Orthorhombic Gd4Ni13C4 from first principles

The starting structure is Materials Project mp-866397.

Method
VASP relaxed the atoms and the lattice in PBE+U, with PBE PAW potentials (C, Ni_pv, Gd), a 520 eV cutoff, Gaussian smearing of 0.1 eV, U = 6 eV on Gd f and 3×3×7 k-points along the computed cell's own vectors. The spins are collinear and spin–orbit coupling is left out, so no moment has an orbital part. An atom's moment is the part within a sphere round it, so the atoms' moments needn't add up to the cell's. In a test, a search of spin orders like the one below ended with antiparallel spins for three in four known antiferromagnets, and with parallel ones for seven in eight ferromagnets.

Computing times, on virtual CPUs of a shared server
Method | k-points | Work | Runs | Total CPU time
PBE+U (VASP) | 3×3×7 | 1 cell of 21 atoms, relaxed | 4 | 21 h
A total includes any relaxation, mostly from another method's geometry, and further runs for band edges, spin states, other properties or references, whose cells and meshes can differ.

The PBE+U formation energy is against the pure elements, each relaxed by the same method, and has no fitted corrections. In a test on known compounds, such values lay typically 0.05 eV per atom from measured enthalpies, and over 0.18 in one case of ten. It doesn't show whether the crystal is stable against other compounds.

Results
Property | Method and value
Net spin moment of the 21-atom cell | PBE+U gives 28.04 μB
Formation energy | PBE+U gives −0.303 eV/atom
Volume | PBE+U gives 13.12 Å³ per atom

In PBE+U the state given has parallel spins, and no gap or one of under 0.1 eV. Its spins started with sizes of 1.5 μB on Ni and 7 μB on Gd. The crystal was first relaxed from a start with the spin of Gd opposed to those of the 3d metals, and two other patterns of signs were then tried at that geometry. The first state is the one given. The nearest other had antiparallel spins that cancel, and lay 4 meV per atom of Gd above it. So small a difference leaves the true order open. The relaxation kept the symmetry of the atoms and their starting spins. Any distortions of under 0.02 Å were then averaged out.

Structure
The crystal is orthorhombic, Cmmm (No. 65), with a = 11.784 Å, b = 12.029 Å, c = 3.888 Å. These and the sites are of the conventional cell, and the computed one has 21 atoms.

Element | Site | Position | Spin moment in PBE+U (μB)
C | 4e | 1/4, 1/4, 0 | −0.01
C | 4i | 0, 0.4433, 0 | −0.01
Ni | 2a | 0, 0, 0 | −0.11
Ni | 8p | 0.1083, 0.3240, 0 | −0.04
Ni | 4f | 1/4, 1/4, 1/2 | −0.04
Ni | 8p | 0.1818, 0.1087, 0 | −0.08
Ni | 4h | 0.1214, 0, 1/2 | −0.11
Gd | 4j | 0, 0.1897, 1/2 | 6.91
Gd | 4h | 0.3473, 0, 1/2 | 6.90